Relaxed structures: TaNbMoAl9

One point defect at a time was put into TaNbMoAl9: Nb-on-Al antisite (next to 8 Al, 2 Mo and 2 Ta); Al vacancy (next to 8 Al, 3 Mo and 1 Ta); Al vacancy (next to 8 Al, 1 Mo and 3 Nb). The perfect cell has 36 atoms. Its lattice was held, and the atoms relaxed.

TaNbMoAl9 (Cm), spin-polarized, relaxed in r2SCAN:
{"group": "Cm", "cell": {"a": 9.26, "b": 3.875, "c": 11.317, "beta": 114.05}, "sites": [["Al", "2a", 0.0018, 0.5, 0.1605], ["Al", "2a", 0.2485, 0, 0.9176], ["Al", "2a", 0.2493, 0.5, 0.7522], ["Al", "2a", 0.2502, 0, 0.2472], ["Al", "2a", 0.2505, 0, 0.5852], ["Al", "2a", 0.2508, 0.5, 0.4159], ["Al", "2a", 0.2509, 0.5, 0.0822], ["Al", "2a", 0.4984, 0, 0.8397], ["Al", "2a", 0.4997, 0, 0.4996], ["Mo", "2a", 0.4995, 0.5, 0.0002], ["Nb", "2a", 0.4999, 0.5, 0.3297], ["Ta", "2a", 0.0004, 0, 0.67]]}

TaNbMoAl9 (Cm), spin-polarized, relaxed in PBEsol:
{"group": "Cm", "cell": {"a": 9.256, "b": 3.859, "c": 11.305, "beta": 114.05}, "sites": [["Al", "2a", 0.0016, 0.5, 0.1611], ["Al", "2a", 0.2482, 0, 0.9175], ["Al", "2a", 0.2492, 0.5, 0.752], ["Al", "2a", 0.2503, 0, 0.2475], ["Al", "2a", 0.2505, 0, 0.585], ["Al", "2a", 0.2507, 0.5, 0.4157], ["Al", "2a", 0.2512, 0.5, 0.0824], ["Al", "2a", 0.4985, 0, 0.8394], ["Al", "2a", 0.4999, 0, 0.4995], ["Mo", "2a", 0.4995, 0.5, 0.0003], ["Nb", "2a", 0.4998, 0.5, 0.3296], ["Ta", "2a", 0.0005, 0, 0.67]]}

A neutral Nb-on-Al antisite (next to 8 Al, 2 Mo and 2 Ta) in TaNbMoAl9 (Cm), 36-atom cell, spin-polarized, relaxed in r2SCAN:
36
Lattice="4.6301 5.8119 -0.0183 -4.6301 5.8119 0.0183 4.6533 0 10.3155" pbc="T T T"
Mo 0.031 3.725 0.016
Mo 4.609 5.812 0.008
Mo 0.031 7.899 0.016
Al 2.683 3.871 0.851
Al -1.965 5.812 0.868
Al 2.683 7.753 0.851
Al 0.696 5.812 1.555
Al 0.743 1.912 1.716
Al 0.743 9.712 1.716
Al -1.158 3.858 2.561
Al 3.435 5.812 2.551
Al -1.158 7.765 2.561
Nb 1.523 3.89 3.394
Nb -3.088 5.812 3.424
Nb 1.523 7.734 3.394
Al 4.229 3.88 4.285
Al -0.389 5.812 4.275
Al 4.229 7.744 4.285
Al 2.314 1.938 5.146
Al 2.316 5.812 5.15
Al 2.314 9.686 5.146
Al 0.397 3.886 6.028
Al 5.011 5.812 6.038
Al 0.397 7.737 6.028
Ta 3.101 3.849 6.89
Ta 7.737 5.812 6.88
Ta 3.101 7.775 6.89
Al 5.817 3.856 7.749
Al 5.817 7.768 7.749
Al 1.226 5.812 7.763
Al 3.923 1.912 8.625
Al 3.923 9.712 8.625
Nb 3.977 5.812 8.754
Al 6.64 5.812 9.446
Al 2 3.874 9.477
Al 2 7.75 9.477

A neutral Nb-on-Al antisite (next to 8 Al, 2 Mo and 2 Ta) in TaNbMoAl9 (Cm), 36-atom cell, spin-polarized, relaxed in PBEsol:
36
Lattice="4.628 5.7884 -0.019 -4.628 5.7884 0.019 4.6497 0 10.3048" pbc="T T T"
Mo 0.03 3.725 0.012
Mo 4.605 5.788 0.01
Mo 0.03 7.852 0.012
Al 2.684 3.856 0.849
Al 2.684 7.721 0.849
Al -1.96 5.788 0.863
Al 0.699 5.788 1.565
Al 0.747 1.906 1.708
Al 0.747 9.671 1.708
Al 3.436 5.788 2.549
Al -1.157 3.845 2.56
Al -1.157 7.732 2.56
Nb 1.523 3.873 3.391
Nb -3.084 5.788 3.42
Nb 1.523 7.704 3.391
Al 4.228 3.865 4.278
Al -0.388 5.788 4.272
Al 4.228 7.712 4.278
Al 2.309 1.93 5.142
Al 2.314 5.788 5.143
Al 2.309 9.647 5.142
Al 0.395 3.871 6.023
Al 5.006 5.788 6.032
Al 0.395 7.706 6.023
Ta 3.099 3.835 6.885
Ta 7.731 5.788 6.871
Ta 3.099 7.742 6.885
Al 5.81 3.844 7.742
Al 5.81 7.733 7.742
Al 1.225 5.788 7.756
Al 3.918 1.904 8.62
Al 3.918 9.673 8.62
Nb 3.971 5.788 8.737
Al 6.626 5.788 9.438
Al 1.998 3.859 9.465
Al 1.998 7.718 9.465

A neutral Al vacancy (next to 8 Al, 3 Mo and 1 Ta) in TaNbMoAl9 (Cm), 36-atom cell, spin-polarized, relaxed in r2SCAN:
35
Lattice="4.6301 5.8119 -0.0183 -4.6301 5.8119 0.0183 4.6533 0 10.3155" pbc="T T T"
Mo -0.063 3.784 0.017
Mo -4.559 5.812 0.04
Mo -0.063 7.84 0.017
Al 2.623 3.991 0.731
Al 2.623 7.633 0.731
Al -1.95 5.812 0.858
Al 0.73 5.812 1.595
Al 0.726 1.93 1.708
Al 0.726 9.694 1.708
Al -1.191 3.835 2.531
Al 3.447 5.812 2.528
Al -1.191 7.789 2.531
Nb 1.525 3.888 3.394
Nb 6.161 5.812 3.398
Nb 1.525 7.736 3.394
Al 4.238 3.881 4.295
Al -0.389 5.812 4.29
Al 4.238 7.743 4.295
Al 2.34 1.951 5.15
Al 2.323 5.812 5.165
Al 2.34 9.673 5.15
Al 0.422 3.858 6.067
Al 5.061 5.812 6.053
Al 0.422 7.766 6.067
Ta 3.134 3.881 6.923
Ta -1.489 5.812 6.864
Ta 3.134 7.742 6.923
Al 5.867 3.954 7.847
Al 1.207 5.812 7.778
Al 5.867 7.67 7.847
Al 3.892 1.869 8.625
Al 3.892 9.755 8.625
Al 4.037 5.812 8.674
Al 1.972 3.867 9.476
Al 1.972 7.757 9.476

A neutral Al vacancy (next to 8 Al, 3 Mo and 1 Ta) in TaNbMoAl9 (Cm), 36-atom cell, spin-polarized, relaxed in PBEsol:
35
Lattice="4.628 5.7884 -0.019 -4.628 5.7884 0.019 4.6497 0 10.3048" pbc="T T T"
Mo -0.066 3.759 0.017
Mo -4.553 5.788 0.042
Mo -0.066 7.817 0.017
Al 2.617 3.984 0.722
Al 2.617 7.593 0.722
Al -1.947 5.788 0.861
Al 0.73 5.788 1.583
Al 0.729 1.921 1.706
Al 0.729 9.656 1.706
Al -1.192 3.815 2.527
Al 3.445 5.788 2.528
Al -1.192 7.761 2.527
Nb 1.523 3.874 3.388
Nb 6.157 5.788 3.394
Nb 1.523 7.703 3.388
Al 4.236 3.865 4.288
Al -0.389 5.788 4.281
Al 4.236 7.712 4.288
Al 2.335 1.945 5.143
Al 2.335 9.632 5.143
Al 2.318 5.788 5.159
Al 5.057 5.788 6.044
Al 0.422 3.84 6.061
Al 0.422 7.737 6.061
Ta 3.133 3.865 6.918
Ta -1.488 5.788 6.854
Ta 3.133 7.711 6.918
Al 5.866 3.946 7.848
Al 1.21 5.788 7.768
Al 5.866 7.631 7.848
Al 3.886 1.856 8.619
Al 3.886 9.72 8.619
Al 4.038 5.788 8.674
Al 1.97 3.854 9.468
Al 1.97 7.723 9.468

A neutral Al vacancy (next to 8 Al, 1 Mo and 3 Nb) in TaNbMoAl9 (Cm), 36-atom cell, spin-polarized, relaxed in r2SCAN:
35
Lattice="4.6301 5.8119 -0.0183 -4.6301 5.8119 0.0183 4.6533 0 10.3155" pbc="T T T"
Mo 0.023 3.88 0.002
Mo 0.023 7.744 0.002
Al -1.947 5.812 0.882
Al 2.725 4.007 0.959
Al 2.725 7.617 0.959
Al 0.695 1.872 1.712
Al 0.791 5.812 1.746
Al 0.695 9.752 1.712
Al -1.174 3.856 2.564
Al -1.174 7.768 2.564
Nb 1.487 3.817 3.422
Nb -3.043 5.812 3.448
Nb 1.487 7.807 3.422
Al 4.196 3.957 4.204
Al 4.196 7.667 4.204
Al -0.387 5.812 4.296
Al 2.362 5.812 5.05
Al 2.337 1.935 5.153
Al 2.337 9.689 5.153
Al 0.394 3.854 6.009
Al 5.024 5.812 5.998
Al 0.394 7.77 6.009
Ta 3.1 3.883 6.905
Ta 7.733 5.812 6.897
Ta 3.1 7.741 6.905
Al 5.817 3.878 7.74
Al 5.817 7.745 7.74
Al 1.194 5.812 7.753
Al 3.916 1.946 8.621
Al 3.902 5.812 8.632
Al 3.916 9.678 8.621
Al 1.997 3.844 9.497
Al 6.62 5.812 9.453
Al 1.997 7.78 9.497
Mo 0.062 5.812 10.265

A neutral Al vacancy (next to 8 Al, 1 Mo and 3 Nb) in TaNbMoAl9 (Cm), 36-atom cell, spin-polarized, relaxed in PBEsol:
35
Lattice="4.628 5.7884 -0.019 -4.628 5.7884 0.019 4.6497 0 10.3048" pbc="T T T"
Mo 0.026 3.864 0.006
Mo 0.026 7.713 0.006
Al -1.941 5.788 0.88
Al 2.731 4.005 0.97
Al 2.731 7.572 0.97
Al 0.7 1.861 1.706
Al 0.795 5.788 1.746
Al 0.7 9.716 1.706
Al -1.176 3.841 2.561
Al -1.176 7.736 2.561
Nb 1.479 3.798 3.418
Nb -3.041 5.788 3.445
Nb 1.479 7.779 3.418
Al 4.188 3.953 4.186
Al 4.188 7.624 4.186
Al -0.389 5.788 4.291
Al 2.357 5.788 5.038
Al 2.331 1.927 5.147
Al 2.331 9.649 5.147
Al 0.391 3.835 6
Al 5.02 5.788 5.992
Al 0.391 7.742 6
Ta 3.098 3.869 6.896
Ta 7.728 5.788 6.889
Ta 3.098 7.708 6.896
Al 5.813 3.862 7.732
Al 1.194 5.788 7.745
Al 5.813 7.715 7.732
Al 3.913 1.939 8.616
Al 3.898 5.788 8.627
Al 3.913 9.638 8.616
Al 6.614 5.788 9.443
Al 1.998 3.824 9.492
Al 1.998 7.753 9.492
Mo 0.063 5.788 10.254
